Monoclinic Ba3SiSe3SO from first principles

This crystal was derived from Ba3GeO5 (P-43m) by replacing 80% of the O by S in an ordered pattern, then replacing Ge by Si, then replacing 75% of the S by Se in an ordered pattern.

Structure relaxed by r2SCAN in our DFT code. Also run on that structure: the hybrid HSE06 (VASP). Relaxed separately: PBEsol (our DFT code).

Computing times, on virtual CPUs of a shared AMD EPYC server
Method | k-points | One run
r2SCAN (our DFT code) | 4×4×4 | 96 s on 1 CPU
PBEsol (our DFT code) | 4×4×4 | 60 s on 1 CPU
r2SCAN+D3(BJ)-ATM (our DFT code) | 4×4×4 | 51 s on 1 CPU
DD-r2SCANH (VASP) | 3×3×3 | not given
HSE06 (VASP) | 3×3×3 | not given
HSE06+BSE (VASP) | 4×4×4 | not given
One run is the wall time to compute the 9-atom cell from scratch, at fixed geometry with those k-points, plus any analysis of its bands, orbitals and charges, which differs between methods. One run of DD-r2SCANH (VASP) leaves out the run for its permittivity. The time of a method with +BSE in its name includes its semilocal bands and screening, but not the run whose gap it borrows.

The formation energy's elemental references include the S8 molecule.

The crystal is monoclinic (Cm). Its primitive cell in POSCAR format:
Ba3SiSe3SO
1.0
6.525 0.2959 0.2834
0.2959 6.525 -0.2834
0.2874 -0.2874 6.4041
Se O S Si Ba
3 1 1 1 3
Direct
0.5052 0.4948 0.5048
0.2317 0.1547 0.1577
0.8453 0.7683 0.1577
0.1753 0.8247 0.7876
0.8237 0.1763 0.8051
0.022 0.978 0.957
0.9974 0.5324 0.5588
0.4676 0.0026 0.5588
0.4317 0.5683 0.0126

Property | r2SCAN | HSE06 | PBEsol
Band gap (eV) | 3.07 | 3.62 | 2.54
Formation energy (eV/atom) | −2.088 | n/a | −1.857
Volume per atom (Å³) | 30.11 | n/a | 28.81
Mean static permittivity | 12.9 | n/a | 13.2
Bulk modulus (GPa) | n/a | n/a | 36

In r2SCAN the gap is nearly direct; the valence edge is mainly Se p. Excitons were added by the Bethe-Salpeter equation (HSE06+BSE, in VASP), on PBEsol bands moved rigidly to the gap of HSE06. The equation's k-mesh and limited bands can put its refractive index 5% off, or 10% near the absorption edge. HSE06's gap is often 1 to 3 eV too narrow in a wide-gap crystal, and about 1 eV in a thin film, which puts the excitons too low by as much, and an index up to 15% too high. In HSE06+BSE, the mean refractive index at 589 nm is 2.53.

At 0 K, r2SCAN finds no imaginary vibration at the zone centre, though the machine-learned potential MACE-MPA-0 finds it unstable, with imaginary vibration in a supercell of 72 atoms (down to 37i cm⁻¹). Its r2SCAN energy of mixing from Ba3SiS4O and Ba3SiSe4O in the R3m structure is −3 meV/atom.